Relaxed structures: C5H10N2O7P2

Hydrostatic pressure was applied to C5H10N2O7P2. The atoms and the lattice relaxed at each pressure.

C5H10N2O7P2 (P-1), relaxed in HSE06+D3 (VASP):
{"group": "P-1", "cell": {"a": 8.154, "b": 8.338, "c": 8.495, "alpha": 117.42, "beta": 93.14, "gamma": 110.62}, "sites": [["C", "2i", 0.1996, 0.4848, 0.9943], ["C", "2i", 0.2277, 0.306, 0.7189], ["C", "2i", 0.272, 0.9142, 0.6706], ["C", "2i", 0.2868, 0.3777, 0.0063], ["C", "2i", 0.3968, 0.1382, 0.7845], ["H", "2i", 0.0964, 0.0277, 0.1496], ["H", "2i", 0.102, 0.498, 0.7622], ["H", "2i", 0.1643, 0.5926, 0.0988], ["H", "2i", 0.1759, 0.5015, 0.4223], ["H", "2i", 0.2216, 0.2431, 0.5746], ["H", "2i", 0.2639, 0.94, 0.4525], ["H", "2i", 0.3396, 0.3724, 0.1218], ["H", "2i", 0.3862, 0.0941, 0.1064], ["H", "2i", 0.4797, 0.1758, 0.9116], ["H", "2i", 0.4861, 0.1729, 0.7033], ["N", "2i", 0.1642, 0.4369, 0.8148], ["N", "2i", 0.304, 0.268, 0.833], ["O", "2i", 0.0119, 0.6183, 0.7004], ["O", "2i", 0.0387, 0.0834, 0.251], ["O", "2i", 0.1805, 0.8595, 0.4949], ["O", "2i", 0.1921, 0.9531, 0.9901], ["O", "2i", 0.3085, 0.5636, 0.4944], ["O", "2i", 0.4218, 0.1146, 0.4226], ["O", "2i", 0.4871, 0.7986, 0.8166], ["P", "2i", 0.1006, 0.8417, 0.7873], ["P", "2i", 0.4237, 0.7867, 0.6333]]}

C5H10N2O7P2 (P-1), relaxed in rVV10 (our DFT code):
{"group": "P-1", "cell": {"a": 8.25, "b": 8.358, "c": 8.529, "alpha": 117.74, "beta": 93.03, "gamma": 110.36}, "sites": [["C", "2i", 0.1982, 0.4835, 0.9961], ["C", "2i", 0.2274, 0.3049, 0.7177], ["C", "2i", 0.275, 0.9124, 0.6679], ["C", "2i", 0.2889, 0.3786, 0.0076], ["C", "2i", 0.4002, 0.1377, 0.7817], ["H", "2i", 0.0951, 0.0273, 0.1537], ["H", "2i", 0.0981, 0.4958, 0.763], ["H", "2i", 0.161, 0.5902, 0.1015], ["H", "2i", 0.1784, 0.4981, 0.4213], ["H", "2i", 0.2211, 0.242, 0.5727], ["H", "2i", 0.2638, 0.9383, 0.4483], ["H", "2i", 0.3433, 0.374, 0.123], ["H", "2i", 0.3888, 0.1004, 0.1057], ["H", "2i", 0.4836, 0.1757, 0.9087], ["H", "2i", 0.4873, 0.1722, 0.699], ["N", "2i", 0.1611, 0.4346, 0.8154], ["N", "2i", 0.307, 0.269, 0.8325], ["O", "2i", 0.0117, 0.6157, 0.6979], ["O", "2i", 0.0356, 0.0795, 0.2559], ["O", "2i", 0.1822, 0.8545, 0.4896], ["O", "2i", 0.1932, 0.9557, 0.9921], ["O", "2i", 0.3112, 0.5537, 0.4888], ["O", "2i", 0.4163, 0.1197, 0.4218], ["O", "2i", 0.4848, 0.7908, 0.8183], ["P", "2i", 0.1023, 0.8423, 0.7861], ["P", "2i", 0.4258, 0.7809, 0.6318]]}

C5H10N2O7P2 (P-1), relaxed in r2SCAN+D3(BJ) (our DFT code):
{"group": "P-1", "cell": {"a": 8.162, "b": 8.307, "c": 8.495, "alpha": 117.53, "beta": 92.82, "gamma": 110.9}, "sites": [["C", "2i", 0.1976, 0.4819, 0.9948], ["C", "2i", 0.2279, 0.3043, 0.7184], ["C", "2i", 0.2735, 0.9124, 0.67], ["C", "2i", 0.2873, 0.3766, 0.0067], ["C", "2i", 0.3997, 0.138, 0.7832], ["H", "2i", 0.0954, 0.0286, 0.1509], ["H", "2i", 0.0994, 0.4949, 0.7626], ["H", "2i", 0.1606, 0.5887, 0.0993], ["H", "2i", 0.1766, 0.5008, 0.4229], ["H", "2i", 0.2225, 0.2418, 0.5743], ["H", "2i", 0.2641, 0.938, 0.452], ["H", "2i", 0.341, 0.3711, 0.1214], ["H", "2i", 0.3885, 0.0966, 0.1056], ["H", "2i", 0.4831, 0.1762, 0.9097], ["H", "2i", 0.4877, 0.1732, 0.7008], ["N", "2i", 0.1619, 0.4338, 0.8151], ["N", "2i", 0.306, 0.2679, 0.8329], ["O", "2i", 0.0115, 0.6147, 0.6994], ["O", "2i", 0.0383, 0.0845, 0.2533], ["O", "2i", 0.1807, 0.8558, 0.4936], ["O", "2i", 0.1921, 0.9535, 0.991], ["O", "2i", 0.3088, 0.558, 0.4937], ["O", "2i", 0.4181, 0.1161, 0.4205], ["O", "2i", 0.4847, 0.7951, 0.8185], ["P", "2i", 0.1009, 0.8405, 0.7873], ["P", "2i", 0.4245, 0.7837, 0.6338]]}

C5H10N2O7P2 (P-1), relaxed in r2SCAN+D4 (our DFT code):
{"group": "P-1", "cell": {"a": 8.166, "b": 8.322, "c": 8.509, "alpha": 117.18, "beta": 92.76, "gamma": 111.3}, "sites": [["C", "2i", 0.1968, 0.4784, 0.9917], ["C", "2i", 0.2282, 0.3031, 0.7175], ["C", "2i", 0.2731, 0.9126, 0.6713], ["C", "2i", 0.2864, 0.3739, 0.0043], ["C", "2i", 0.3996, 0.1379, 0.7833], ["H", "2i", 0.0951, 0.0295, 0.1501], ["H", "2i", 0.0995, 0.492, 0.7603], ["H", "2i", 0.1595, 0.5841, 0.0952], ["H", "2i", 0.1761, 0.5024, 0.4242], ["H", "2i", 0.2235, 0.2415, 0.5743], ["H", "2i", 0.2636, 0.9375, 0.4531], ["H", "2i", 0.3395, 0.3682, 0.1189], ["H", "2i", 0.3876, 0.0943, 0.105], ["H", "2i", 0.483, 0.1764, 0.9097], ["H", "2i", 0.4879, 0.1738, 0.7012], ["N", "2i", 0.1618, 0.4312, 0.8128], ["N", "2i", 0.3057, 0.2665, 0.8319], ["O", "2i", 0.0107, 0.6134, 0.7001], ["O", "2i", 0.04, 0.0877, 0.2528], ["O", "2i", 0.1797, 0.8561, 0.4957], ["O", "2i", 0.1907, 0.9511, 0.9908], ["O", "2i", 0.3077, 0.5598, 0.4975], ["O", "2i", 0.4186, 0.1143, 0.4198], ["O", "2i", 0.4853, 0.797, 0.8196], ["P", "2i", 0.0999, 0.8389, 0.7879], ["P", "2i", 0.4242, 0.7853, 0.6354]]}

C5H10N2O7P2 (P-1), at 2 GPa, relaxed in HSE06+D3 (VASP):
{"group": "P-1", "cell": {"a": 8.011, "b": 8.122, "c": 8.327, "alpha": 118.89, "beta": 93.37, "gamma": 108.75}, "sites": [["C", "2i", 0.2012, 0.5009, 0.0131], ["C", "2i", 0.2269, 0.3142, 0.7254], ["C", "2i", 0.2757, 0.9104, 0.6624], ["C", "2i", 0.2936, 0.3905, 0.0205], ["C", "2i", 0.4025, 0.1382, 0.7824], ["H", "2i", 0.0954, 0.5117, 0.7755], ["H", "2i", 0.0999, 0.0191, 0.1521], ["H", "2i", 0.1656, 0.6133, 0.1244], ["H", "2i", 0.177, 0.4854, 0.4106], ["H", "2i", 0.2179, 0.2479, 0.5761], ["H", "2i", 0.2637, 0.9445, 0.4449], ["H", "2i", 0.3514, 0.3865, 0.1376], ["H", "2i", 0.3891, 0.1061, 0.1058], ["H", "2i", 0.4884, 0.1737, 0.9099], ["H", "2i", 0.4898, 0.1708, 0.6978], ["N", "2i", 0.1611, 0.4498, 0.8288], ["N", "2i", 0.3096, 0.2763, 0.8396], ["O", "2i", 0.0094, 0.6219, 0.6962], ["O", "2i", 0.0304, 0.0629, 0.2513], ["O", "2i", 0.1846, 0.8543, 0.4816], ["O", "2i", 0.1993, 0.9614, 0.9922], ["O", "2i", 0.3154, 0.5467, 0.4743], ["O", "2i", 0.4128, 0.1252, 0.4232], ["O", "2i", 0.4837, 0.7844, 0.8132], ["P", "2i", 0.1045, 0.8497, 0.7842], ["P", "2i", 0.4273, 0.7736, 0.6252]]}

C5H10N2O7P2 (P-1), at 2 GPa, relaxed in rVV10 (our DFT code):
{"group": "P-1", "cell": {"a": 8.099, "b": 8.132, "c": 8.305, "alpha": 61.12, "beta": 68.58, "gamma": 71.79}, "sites": [["C", "2i", 0.2007, 0.5137, 0.9819], ["C", "2i", 0.2268, 0.4082, 0.2743], ["C", "2i", 0.2779, 0.7484, 0.342], ["C", "2i", 0.2963, 0.6286, 0.9769], ["C", "2i", 0.4054, 0.6393, 0.2216], ["H", "2i", 0.0924, 0.2645, 0.2199], ["H", "2i", 0.1007, 0.1404, 0.8415], ["H", "2i", 0.1642, 0.5152, 0.8683], ["H", "2i", 0.1797, 0.9282, 0.5922], ["H", "2i", 0.2172, 0.3241, 0.4249], ["H", "2i", 0.2625, 0.4956, 0.561], ["H", "2i", 0.3556, 0.7491, 0.8599], ["H", "2i", 0.3942, 0.9904, 0.8956], ["H", "2i", 0.4901, 0.5214, 0.3082], ["H", "2i", 0.4922, 0.7309, 0.0941], ["N", "2i", 0.1589, 0.3795, 0.1676], ["N", "2i", 0.3128, 0.5591, 0.1604], ["O", "2i", 0.0092, 0.0711, 0.3059], ["O", "2i", 0.0274, 0.2018, 0.7436], ["O", "2i", 0.1859, 0.6242, 0.5262], ["O", "2i", 0.2018, 0.0244, 0.0054], ["O", "2i", 0.3185, 0.9295, 0.5343], ["O", "2i", 0.4065, 0.2895, 0.5804], ["O", "2i", 0.4777, 0.0381, 0.1845], ["P", "2i", 0.1063, 0.9284, 0.2173], ["P", "2i", 0.4287, 0.8556, 0.3766]]}

C5H10N2O7P2 (P-1), at 2 GPa, relaxed in r2SCAN+D3(BJ) (our DFT code):
{"group": "P-1", "cell": {"a": 8.014, "b": 8.081, "c": 8.302, "alpha": 61.01, "beta": 68.32, "gamma": 71.07}, "sites": [["C", "2i", 0.1999, 0.5159, 0.9845], ["C", "2i", 0.2269, 0.4112, 0.2747], ["C", "2i", 0.2771, 0.7518, 0.3399], ["C", "2i", 0.2953, 0.6309, 0.9786], ["C", "2i", 0.4055, 0.6413, 0.2205], ["H", "2i", 0.0927, 0.2674, 0.2218], ["H", "2i", 0.1002, 0.1348, 0.8443], ["H", "2i", 0.1636, 0.5161, 0.8721], ["H", "2i", 0.1782, 0.9262, 0.5906], ["H", "2i", 0.2177, 0.3276, 0.4245], ["H", "2i", 0.2633, 0.5002, 0.5573], ["H", "2i", 0.3547, 0.751, 0.8621], ["H", "2i", 0.3931, 0.9942, 0.8957], ["H", "2i", 0.4913, 0.5226, 0.3067], ["H", "2i", 0.4924, 0.7321, 0.0934], ["N", "2i", 0.159, 0.3821, 0.1693], ["N", "2i", 0.3121, 0.5618, 0.1608], ["O", "2i", 0.0091, 0.076, 0.3046], ["O", "2i", 0.0295, 0.1925, 0.7452], ["O", "2i", 0.185, 0.6284, 0.522], ["O", "2i", 0.2003, 0.0277, 0.0067], ["O", "2i", 0.3167, 0.931, 0.5291], ["O", "2i", 0.4074, 0.2923, 0.5813], ["O", "2i", 0.4789, 0.0349, 0.1846], ["P", "2i", 0.1052, 0.9334, 0.2164], ["P", "2i", 0.4283, 0.8553, 0.3747]]}

C5H10N2O7P2 (P-1), at 2 GPa, relaxed in r2SCAN+D4 (our DFT code):
{"group": "P-1", "cell": {"a": 8.021, "b": 8.099, "c": 8.324, "alpha": 119.08, "beta": 93.05, "gamma": 109.13}, "sites": [["C", "2i", 0.1996, 0.4978, 0.0144], ["C", "2i", 0.2276, 0.3139, 0.7255], ["C", "2i", 0.2769, 0.9087, 0.6608], ["C", "2i", 0.2944, 0.389, 0.0208], ["C", "2i", 0.4054, 0.1384, 0.78], ["H", "2i", 0.0937, 0.5097, 0.7774], ["H", "2i", 0.1002, 0.0218, 0.1552], ["H", "2i", 0.1631, 0.6093, 0.1264], ["H", "2i", 0.1767, 0.4841, 0.4096], ["H", "2i", 0.2192, 0.2484, 0.5761], ["H", "2i", 0.2631, 0.9423, 0.443], ["H", "2i", 0.3531, 0.3851, 0.1372], ["H", "2i", 0.3928, 0.1087, 0.1042], ["H", "2i", 0.4913, 0.1713, 0.6941], ["H", "2i", 0.4921, 0.1748, 0.9072], ["N", "2i", 0.1596, 0.4477, 0.8301], ["N", "2i", 0.312, 0.2768, 0.8392], ["O", "2i", 0.0096, 0.6187, 0.6956], ["O", "2i", 0.0304, 0.0645, 0.2548], ["O", "2i", 0.1842, 0.8502, 0.4789], ["O", "2i", 0.1998, 0.9645, 0.9933], ["O", "2i", 0.3156, 0.5415, 0.472], ["O", "2i", 0.408, 0.1254, 0.4187], ["O", "2i", 0.4789, 0.7817, 0.8157], ["P", "2i", 0.1049, 0.8494, 0.7838], ["P", "2i", 0.4278, 0.771, 0.6257]]}

C5H10N2O7P2 (P-1), at 4 GPa, relaxed in HSE06+D3 (VASP):
{"group": "P-1", "cell": {"a": 7.912, "b": 7.958, "c": 8.153, "alpha": 61.27, "beta": 68.94, "gamma": 72.16}, "sites": [["C", "2i", 0.2013, 0.5119, 0.9776], ["C", "2i", 0.2268, 0.4067, 0.2722], ["C", "2i", 0.2776, 0.7483, 0.3429], ["C", "2i", 0.2973, 0.6288, 0.9733], ["C", "2i", 0.4065, 0.6402, 0.2207], ["H", "2i", 0.0903, 0.2612, 0.2179], ["H", "2i", 0.1019, 0.142, 0.8466], ["H", "2i", 0.1652, 0.5127, 0.8623], ["H", "2i", 0.1785, 0.9307, 0.5944], ["H", "2i", 0.2168, 0.3222, 0.4242], ["H", "2i", 0.263, 0.4917, 0.5604], ["H", "2i", 0.358, 0.7505, 0.8553], ["H", "2i", 0.3909, 0.9918, 0.8974], ["H", "2i", 0.4929, 0.5218, 0.3078], ["H", "2i", 0.4943, 0.7339, 0.0931], ["N", "2i", 0.1591, 0.3768, 0.1644], ["N", "2i", 0.3136, 0.5591, 0.1583], ["O", "2i", 0.0054, 0.0688, 0.3059], ["O", "2i", 0.026, 0.2032, 0.7492], ["O", "2i", 0.1869, 0.6219, 0.5269], ["O", "2i", 0.2022, 0.0262, 0.0069], ["O", "2i", 0.3194, 0.9317, 0.5322], ["O", "2i", 0.4066, 0.2898, 0.5789], ["O", "2i", 0.4801, 0.0361, 0.1843], ["P", "2i", 0.1056, 0.9263, 0.2176], ["P", "2i", 0.4292, 0.8566, 0.3768]]}

C5H10N2O7P2 (P-1), at 4 GPa, relaxed in rVV10 (our DFT code):
{"group": "P-1", "cell": {"a": 7.977, "b": 7.994, "c": 8.128, "alpha": 69.12, "beta": 61.64, "gamma": 72.25}, "sites": [["C", "2i", 0.2535, 0.7203, 0.6536], ["C", "2i", 0.3649, 0.5907, 0.7746], ["C", "2i", 0.3726, 0.7003, 0.0271], ["C", "2i", 0.4046, 0.2262, 0.2735], ["C", "2i", 0.486, 0.7995, 0.0248], ["H", "2i", 0.0167, 0.6043, 0.1004], ["H", "2i", 0.0677, 0.8177, 0.4028], ["H", "2i", 0.1483, 0.103, 0.8399], ["H", "2i", 0.252, 0.6379, 0.1447], ["H", "2i", 0.2637, 0.0866, 0.2151], ["H", "2i", 0.2727, 0.5016, 0.902], ["H", "2i", 0.3192, 0.2152, 0.4264], ["H", "2i", 0.4828, 0.8363, 0.142], ["H", "2i", 0.4843, 0.5065, 0.6854], ["H", "2i", 0.4894, 0.261, 0.5659], ["N", "2i", 0.3785, 0.1562, 0.1628], ["N", "2i", 0.4449, 0.6835, 0.8401], ["O", "2i", 0.0217, 0.2036, 0.0045], ["O", "2i", 0.0453, 0.4744, 0.1813], ["O", "2i", 0.0663, 0.6763, 0.4607], ["O", "2i", 0.0685, 0.0037, 0.3073], ["O", "2i", 0.2135, 0.0242, 0.7439], ["O", "2i", 0.2823, 0.399, 0.5853], ["O", "2i", 0.3782, 0.8124, 0.4664], ["P", "2i", 0.0772, 0.8935, 0.7814], ["P", "2i", 0.1393, 0.5686, 0.6228]]}

C5H10N2O7P2 (P-1), at 4 GPa, relaxed in r2SCAN+D3(BJ) (our DFT code):
{"group": "P-1", "cell": {"a": 7.914, "b": 7.917, "c": 8.096, "alpha": 61.64, "beta": 69.0, "gamma": 71.83}, "sites": [["C", "2i", 0.2, 0.5145, 0.9769], ["C", "2i", 0.2259, 0.4068, 0.274], ["C", "2i", 0.279, 0.7489, 0.3452], ["C", "2i", 0.2992, 0.6283, 0.9738], ["C", "2i", 0.4093, 0.6368, 0.2244], ["H", "2i", 0.0865, 0.2652, 0.2168], ["H", "2i", 0.1027, 0.1442, 0.8421], ["H", "2i", 0.1636, 0.5159, 0.8607], ["H", "2i", 0.1809, 0.931, 0.5964], ["H", "2i", 0.2148, 0.3223, 0.4266], ["H", "2i", 0.2622, 0.4926, 0.5629], ["H", "2i", 0.3621, 0.7483, 0.8566], ["H", "2i", 0.395, 0.9861, 0.8993], ["H", "2i", 0.4945, 0.5171, 0.3132], ["H", "2i", 0.4981, 0.7287, 0.0971], ["N", "2i", 0.1561, 0.3799, 0.1642], ["N", "2i", 0.3159, 0.5568, 0.1601], ["O", "2i", 0.0037, 0.0715, 0.3062], ["O", "2i", 0.0251, 0.2072, 0.7455], ["O", "2i", 0.1873, 0.6244, 0.5306], ["O", "2i", 0.2029, 0.0232, 0.0057], ["O", "2i", 0.3221, 0.9347, 0.5358], ["O", "2i", 0.4002, 0.2842, 0.5854], ["O", "2i", 0.4753, 0.0424, 0.182], ["P", "2i", 0.1059, 0.9258, 0.2179], ["P", "2i", 0.4309, 0.8605, 0.3762]]}

C5H10N2O7P2 (P-1), at 4 GPa, relaxed in r2SCAN+D4 (our DFT code):
{"group": "P-1", "cell": {"a": 7.92, "b": 7.929, "c": 8.114, "alpha": 61.54, "beta": 68.89, "gamma": 71.65}, "sites": [["C", "2i", 0.1999, 0.515, 0.978], ["C", "2i", 0.226, 0.4077, 0.2741], ["C", "2i", 0.2789, 0.7495, 0.3447], ["C", "2i", 0.2989, 0.6288, 0.9744], ["C", "2i", 0.4092, 0.6374, 0.2241], ["H", "2i", 0.0867, 0.266, 0.2178], ["H", "2i", 0.1025, 0.1427, 0.8428], ["H", "2i", 0.1636, 0.5165, 0.862], ["H", "2i", 0.1795, 0.9303, 0.5967], ["H", "2i", 0.2151, 0.3233, 0.4265], ["H", "2i", 0.2624, 0.4932, 0.5626], ["H", "2i", 0.3616, 0.7487, 0.857], ["H", "2i", 0.3945, 0.9871, 0.8992], ["H", "2i", 0.4946, 0.5175, 0.3127], ["H", "2i", 0.4979, 0.7291, 0.0967], ["N", "2i", 0.1562, 0.3805, 0.165], ["N", "2i", 0.3158, 0.5575, 0.1602], ["O", "2i", 0.0037, 0.0726, 0.3061], ["O", "2i", 0.0256, 0.2052, 0.7456], ["O", "2i", 0.187, 0.625, 0.5301], ["O", "2i", 0.2026, 0.0244, 0.0058], ["O", "2i", 0.3213, 0.9346, 0.5351], ["O", "2i", 0.4006, 0.2851, 0.5852], ["O", "2i", 0.4757, 0.0419, 0.182], ["P", "2i", 0.1057, 0.927, 0.2178], ["P", "2i", 0.4306, 0.8603, 0.3761]]}

C5H10N2O7P2 (P-1), at 6 GPa, relaxed in HSE06+D3 (VASP):
{"group": "P-1", "cell": {"a": 7.83, "b": 7.838, "c": 8.006, "alpha": 69.42, "beta": 61.68, "gamma": 72.47}, "sites": [["C", "2i", 0.2531, 0.7209, 0.6535], ["C", "2i", 0.3636, 0.5904, 0.7758], ["C", "2i", 0.3744, 0.6997, 0.0288], ["C", "2i", 0.4038, 0.2249, 0.2739], ["C", "2i", 0.4903, 0.7993, 0.0257], ["H", "2i", 0.0145, 0.6079, 0.0998], ["H", "2i", 0.0665, 0.8182, 0.4015], ["H", "2i", 0.1485, 0.1033, 0.8456], ["H", "2i", 0.2532, 0.6362, 0.1477], ["H", "2i", 0.2599, 0.084, 0.2172], ["H", "2i", 0.2695, 0.5013, 0.9038], ["H", "2i", 0.3197, 0.2126, 0.4283], ["H", "2i", 0.4831, 0.5041, 0.6867], ["H", "2i", 0.487, 0.2624, 0.5651], ["H", "2i", 0.4891, 0.8356, 0.1433], ["N", "2i", 0.3751, 0.1555, 0.1634], ["N", "2i", 0.4451, 0.6838, 0.8408], ["O", "2i", 0.0237, 0.2036, 0.006], ["O", "2i", 0.0426, 0.4775, 0.1819], ["O", "2i", 0.0661, 0.6755, 0.4629], ["O", "2i", 0.0663, 0.0006, 0.3068], ["O", "2i", 0.2132, 0.0228, 0.7496], ["O", "2i", 0.2845, 0.4, 0.5838], ["O", "2i", 0.3795, 0.8114, 0.467], ["P", "2i", 0.0784, 0.8941, 0.7816], ["P", "2i", 0.1393, 0.5682, 0.623]]}

C5H10N2O7P2 (P-1), at 6 GPa, relaxed in rVV10 (our DFT code):
{"group": "P-1", "cell": {"a": 7.855, "b": 7.925, "c": 8.006, "alpha": 69.45, "beta": 61.86, "gamma": 72.28}, "sites": [["C", "2i", 0.2545, 0.7189, 0.6504], ["C", "2i", 0.3689, 0.5878, 0.7708], ["C", "2i", 0.3761, 0.6979, 0.0275], ["C", "2i", 0.4017, 0.224, 0.2767], ["C", "2i", 0.4881, 0.8005, 0.0258], ["H", "2i", 0.0225, 0.6031, 0.0971], ["H", "2i", 0.0655, 0.8147, 0.399], ["H", "2i", 0.1541, 0.1043, 0.8388], ["H", "2i", 0.2563, 0.6326, 0.1462], ["H", "2i", 0.2628, 0.08, 0.2166], ["H", "2i", 0.2767, 0.4975, 0.8987], ["H", "2i", 0.317, 0.2105, 0.432], ["H", "2i", 0.4847, 0.8373, 0.1449], ["H", "2i", 0.4853, 0.2605, 0.5708], ["H", "2i", 0.4898, 0.5034, 0.6796], ["N", "2i", 0.3771, 0.1523, 0.164], ["N", "2i", 0.4495, 0.6812, 0.8379], ["O", "2i", 0.0202, 0.2045, 0.0035], ["O", "2i", 0.0516, 0.4716, 0.178], ["O", "2i", 0.064, 0.6717, 0.4573], ["O", "2i", 0.067, 0.9987, 0.3081], ["O", "2i", 0.2218, 0.0216, 0.744], ["O", "2i", 0.2775, 0.3927, 0.5914], ["O", "2i", 0.3788, 0.8109, 0.4608], ["P", "2i", 0.0808, 0.8937, 0.7808], ["P", "2i", 0.1353, 0.5665, 0.6235]]}

C5H10N2O7P2 (P-1), at 6 GPa, relaxed in r2SCAN+D3(BJ) (our DFT code):
{"group": "P-1", "cell": {"a": 7.792, "b": 7.843, "c": 7.959, "alpha": 69.42, "beta": 61.99, "gamma": 72.14}, "sites": [["C", "2i", 0.2529, 0.7198, 0.6513], ["C", "2i", 0.3671, 0.5879, 0.7723], ["C", "2i", 0.375, 0.6985, 0.0278], ["C", "2i", 0.4027, 0.2248, 0.2758], ["C", "2i", 0.4881, 0.8007, 0.0258], ["H", "2i", 0.0196, 0.604, 0.0978], ["H", "2i", 0.0662, 0.8164, 0.3995], ["H", "2i", 0.1513, 0.1043, 0.8406], ["H", "2i", 0.2552, 0.6332, 0.1459], ["H", "2i", 0.2629, 0.0809, 0.2165], ["H", "2i", 0.2746, 0.498, 0.9], ["H", "2i", 0.3183, 0.2119, 0.4307], ["H", "2i", 0.4862, 0.8373, 0.1442], ["H", "2i", 0.4876, 0.2614, 0.5676], ["H", "2i", 0.4877, 0.5026, 0.6815], ["N", "2i", 0.3772, 0.1532, 0.1636], ["N", "2i", 0.448, 0.6815, 0.8388], ["O", "2i", 0.0204, 0.204, 0.0048], ["O", "2i", 0.0481, 0.4726, 0.1792], ["O", "2i", 0.0634, 0.6731, 0.4599], ["O", "2i", 0.0684, 0.9989, 0.3072], ["O", "2i", 0.2176, 0.0223, 0.7457], ["O", "2i", 0.2793, 0.3943, 0.5906], ["O", "2i", 0.3776, 0.8115, 0.4636], ["P", "2i", 0.0793, 0.8941, 0.7813], ["P", "2i", 0.1359, 0.567, 0.6238]]}

C5H10N2O7P2 (P-1), at 6 GPa, relaxed in r2SCAN+D4 (our DFT code):
{"group": "P-1", "cell": {"a": 7.801, "b": 7.846, "c": 7.973, "alpha": 69.32, "beta": 61.92, "gamma": 71.99}, "sites": [["C", "2i", 0.2524, 0.7199, 0.6516], ["C", "2i", 0.3666, 0.5878, 0.7725], ["C", "2i", 0.3744, 0.6985, 0.0274], ["C", "2i", 0.4037, 0.2249, 0.2756], ["C", "2i", 0.4873, 0.8007, 0.0251], ["H", "2i", 0.0188, 0.6043, 0.0979], ["H", "2i", 0.0667, 0.8181, 0.399], ["H", "2i", 0.1497, 0.1043, 0.8413], ["H", "2i", 0.2549, 0.6333, 0.1456], ["H", "2i", 0.2639, 0.0811, 0.2169], ["H", "2i", 0.2742, 0.4979, 0.9002], ["H", "2i", 0.3193, 0.2121, 0.4302], ["H", "2i", 0.4854, 0.837, 0.1435], ["H", "2i", 0.4874, 0.5025, 0.6819], ["H", "2i", 0.488, 0.2614, 0.5673], ["N", "2i", 0.3781, 0.1533, 0.1639], ["N", "2i", 0.4472, 0.6815, 0.8388], ["O", "2i", 0.0215, 0.2039, 0.0049], ["O", "2i", 0.0478, 0.4728, 0.1793], ["O", "2i", 0.0633, 0.674, 0.4603], ["O", "2i", 0.0695, 0.9989, 0.3071], ["O", "2i", 0.2157, 0.0227, 0.7459], ["O", "2i", 0.2798, 0.3946, 0.5903], ["O", "2i", 0.3771, 0.8118, 0.464], ["P", "2i", 0.0783, 0.8942, 0.7814], ["P", "2i", 0.1359, 0.5673, 0.6237]]}
